Relaxed structures: InSb

In InSb, one In atom in 16 was replaced by Si, Cd or Sn. All runs used one cell of 32 atoms, in which the atoms and the lattice relaxed.

Si substituting for In in InSb (F-43m), 1 in 16, relaxed in r2SCAN (VASP):
{"group": "I-43m", "cell": {"a": 13.09}, "sites": [["In", "6b", 0, 0, 0.5], ["In", "24g", 0.0028, 0.2475, 0.2475], ["Sb", "8c", 0.117, 0.117, 0.883], ["Sb", "24g", 0.1235, 0.3731, 0.6269], ["Si", "2a", 0, 0, 0]]}

Si substituting for In in InSb (F-43m), 1 in 16, relaxed in PBE (VASP):
{"group": "I-43m", "cell": {"a": 13.236}, "sites": [["In", "6b", 0, 0, 0.5], ["In", "24g", 0.0032, 0.2474, 0.2474], ["Sb", "8c", 0.1167, 0.1167, 0.8833], ["Sb", "24g", 0.1233, 0.373, 0.627], ["Si", "2a", 0, 0, 0]]}

Cd substituting for In in InSb (F-43m), 1 in 16, relaxed in r2SCAN (VASP):
{"group": "I-43m", "cell": {"a": 13.092}, "sites": [["Cd", "2a", 0, 0, 0], ["In", "6b", 0, 0, 0.5], ["In", "24g", 0.0022, 0.2495, 0.7505], ["Sb", "8c", 0.1238, 0.1238, 0.8762], ["Sb", "24g", 0.1246, 0.1246, 0.3741]]}

Sn substituting for In in InSb (F-43m), 1 in 16, relaxed in r2SCAN (VASP):
{"group": "I-43m", "cell": {"a": 13.162}, "sites": [["In", "6b", 0, 0, 0.5], ["In", "24g", 0.0023, 0.2504, 0.2504], ["Sb", "8c", 0.1259, 0.1259, 0.8741], ["Sb", "24g", 0.1242, 0.3746, 0.6254], ["Sn", "2a", 0, 0, 0]]}
